Relaxed structures: MgZnSe2

The amount of Ga in MgZnSe2 was varied, by putting it in place of one Mg atom in cells of 72, 36 and 16 atoms. In each cell the atoms and the lattice relaxed.

MgZnSe2 (P3m1), relaxed in r2SCAN+rVV10 (VASP):
{"group": "P3m1", "cell": {"a": 4.086, "c": 6.701}, "sites": [["Mg", "1b", "1/3", "2/3", 0.0005], ["Se", "1b", "1/3", "2/3", 0.6165], ["Se", "1c", "2/3", "1/3", 0.1339], ["Zn", "1c", "2/3", "1/3", 0.4991]]}

Ga substituting for Mg in MgZnSe2 (P3m1), 5.56% Ga, relaxed in r2SCAN (our DFT code):
{"group": "R3m", "cell": {"a": 12.318, "c": 40.389}, "sites": [["Ga", "3a", 0, 0, 0.778], ["Mg", "3a", 0, 0, 0.1112], ["Mg", "3a", 0, 0, 0.2777], ["Mg", "3a", 0, 0, 0.4444], ["Mg", "3a", 0, 0, 0.6108], ["Mg", "3a", 0, 0, 0.9442], ["Mg", "18c", 0, 0.3335, 0.9444], ["Mg", "18c", 0.0007, 0.3339, 0.1112], ["Se", "3a", 0, 0, 0.0083], ["Se", "3a", 0, 0, 0.1751], ["Se", "3a", 0, 0, 0.3418], ["Se", "3a", 0, 0, 0.5084], ["Se", "3a", 0, 0, 0.675], ["Se", "3a", 0, 0, 0.8422], ["Se", "9b", 0.1101, 0.2203, 0.7553], ["Se", "9b", 0.1109, 0.5555, 0.5888], ["Se", "9b", 0.1109, 0.5555, 0.2555], ["Se", "9b", 0.111, 0.222, 0.0888], ["Se", "9b", 0.111, 0.5555, 0.0887], ["Se", "9b", 0.1111, 0.2222, 0.2554], ["Se", "18c", 0.0001, 0.3334, 0.1751], ["Se", "18c", 0.0002, 0.3334, 0.0085], ["Zn", "9b", 0.1094, 0.5547, 0.528], ["Zn", "9b", 0.1109, 0.2218, 0.0278], ["Zn", "9b", 0.111, 0.222, 0.1946], ["Zn", "9b", 0.111, 0.5555, 0.3606], ["Zn", "9b", 0.111, 0.2221, 0.3612], ["Zn", "9b", 0.111, 0.2221, 0.5279]]}

Ga substituting for Mg in MgZnSe2 (P3m1), 5.56% Ga, relaxed in PBE (our DFT code):
{"group": "R3m", "cell": {"a": 12.46, "c": 40.695}, "sites": [["Ga", "3a", 0, 0, 0.8887], ["Mg", "3a", 0, 0, 0.0561], ["Mg", "3a", 0, 0, 0.2222], ["Mg", "3a", 0, 0, 0.3891], ["Mg", "3a", 0, 0, 0.5553], ["Mg", "3a", 0, 0, 0.7225], ["Mg", "18c", 0.0001, 0.3321, 0.222], ["Mg", "18c", 0.0003, 0.3335, 0.389], ["Se", "3a", 0, 0, 0.1581], ["Se", "3a", 0, 0, 0.325], ["Se", "3a", 0, 0, 0.4913], ["Se", "3a", 0, 0, 0.6584], ["Se", "3a", 0, 0, 0.826], ["Se", "3a", 0, 0, 0.9919], ["Se", "9b", 0.2174, 0.1087, 0.9107], ["Se", "9b", 0.2217, 0.1109, 0.5777], ["Se", "9b", 0.2218, 0.1109, 0.7448], ["Se", "9b", 0.222, 0.4441, 0.7443], ["Se", "9b", 0.2221, 0.4443, 0.0776], ["Se", "9b", 0.2221, 0.1111, 0.2445], ["Se", "18c", 0.0002, 0.3334, 0.3248], ["Se", "18c", 0.0002, 0.3339, 0.8248], ["Zn", "9b", 0.2207, 0.4414, 0.4725], ["Zn", "9b", 0.2216, 0.1108, 0.9731], ["Zn", "9b", 0.2216, 0.1108, 0.6389], ["Zn", "9b", 0.2218, 0.1109, 0.472], ["Zn", "9b", 0.2219, 0.1109, 0.3057], ["Zn", "9b", 0.2219, 0.1109, 0.1387]]}

Ga substituting for Mg in MgZnSe2 (P3m1), 11.1% Ga, spin-polarized, relaxed in r2SCAN (our DFT code):
{"group": "R3m", "cell": {"a": 12.315, "c": 20.24}, "sites": [["Ga", "3a", 0, 0, 0.8881], ["Mg", "3a", 0, 0, 0.223], ["Mg", "3a", 0, 0, 0.5554], ["Mg", "18c", 0.0006, 0.3333, 0.8886], ["Se", "3a", 0, 0, 0.0951], ["Se", "3a", 0, 0, 0.4275], ["Se", "3a", 0, 0, 0.7588], ["Se", "9b", 0.2205, 0.1102, 0.9346], ["Se", "9b", 0.222, 0.4441, 0.9339], ["Se", "9b", 0.2221, 0.4441, 0.2662], ["Se", "18c", 0.0004, 0.3333, 0.4276], ["Zn", "9b", 0.2218, 0.4435, 0.3877], ["Zn", "9b", 0.2221, 0.111, 0.3889], ["Zn", "9b", 0.2222, 0.4444, 0.7236]]}

Ga substituting for Mg in MgZnSe2 (P3m1), 11.1% Ga, spin-polarized, relaxed in PBE (our DFT code):
{"group": "R3m", "cell": {"a": 12.46, "c": 20.384}, "sites": [["Ga", "3a", 0, 0, 0.8885], ["Mg", "3a", 0, 0, 0.2228], ["Mg", "3a", 0, 0, 0.5555], ["Mg", "18c", 0.0002, 0.3327, 0.2221], ["Se", "3a", 0, 0, 0.0947], ["Se", "3a", 0, 0, 0.4275], ["Se", "3a", 0, 0, 0.7599], ["Se", "9b", 0.2212, 0.1106, 0.9336], ["Se", "9b", 0.2219, 0.1109, 0.5999], ["Se", "9b", 0.2221, 0.4443, 0.9333], ["Se", "18c", 0, 0.3332, 0.4276], ["Zn", "9b", 0.2215, 0.443, 0.3886], ["Zn", "9b", 0.2219, 0.111, 0.3888], ["Zn", "9b", 0.2222, 0.4444, 0.7234]]}

Ga substituting for Mg in MgZnSe2 (P3m1), 25% Ga, relaxed in r2SCAN (our DFT code):
16
Lattice="-3.5541 -2.0539 6.7798 3.5558 2.051 6.7798 -7.1029 4.0928 -0.0017" pbc="T T T"
Se -1.166 2.044 2.593
Se -4.73 4.088 2.648
Zn -2.371 0.001 3.368
Zn -5.912 2.03 3.392
Se -2.378 0.014 5.834
Se -5.917 2.048 5.857
Se 1.179 2.062 5.878
Se -2.37 4.096 5.857
Mg -4.735 -0.002 6.787
Mg -1.186 2.048 6.787
Ga -8.294 2.05 6.783
Mg -4.739 4.104 6.782
Se -1.187 2.031 9.373
Se -4.728 4.084 9.377
Zn -2.365 -0.008 10.194
Zn -5.911 2.029 10.172

Ga substituting for Mg in MgZnSe2 (P3m1), 25% Ga, relaxed in PBE (our DFT code):
16
Lattice="-3.5956 -2.0751 6.8472 3.5949 2.0764 6.8472 -7.1838 4.1399 0.0008" pbc="T T T"
Se -1.18 2.07 2.619
Se -4.787 4.139 2.674
Zn -2.398 0.003 3.399
Zn -5.98 2.055 3.425
Se -2.408 0.02 5.895
Se -5.978 2.073 5.92
Se 1.191 2.088 5.946
Se -2.402 4.138 5.92
Mg -4.794 4.152 6.849
Mg -4.789 0.001 6.854
Ga -8.388 2.074 6.851
Mg -1.202 2.072 6.854
Se -1.203 2.057 9.466
Se -4.784 4.135 9.469
Zn -2.395 -0.003 10.301
Zn -5.981 2.055 10.272

Ga substituting for Mg in MgZnSe2 (P3m1), 25% Ga, relaxed in r2SCAN+rVV10 (VASP):
16
Lattice="-3.5379 -2.045 6.7538 3.54 2.0414 6.7538 -7.0697 4.0722 -0.0021" pbc="T T T"
Se -1.161 2.031 2.58
Se -4.709 4.069 2.64
Zn -2.357 -0.005 3.357
Zn -5.882 2.016 3.377
Se -2.368 0.016 5.813
Se -5.892 2.038 5.835
Se -2.358 4.079 5.835
Se 1.174 2.053 5.856
Mg -4.715 -0.001 6.761
Ga -8.257 2.042 6.766
Mg -1.181 2.039 6.761
Mg -4.716 4.082 6.755
Se -1.177 2.019 9.333
Se -4.703 4.06 9.337
Zn -5.882 2.014 10.131
Zn -2.358 -0.002 10.154
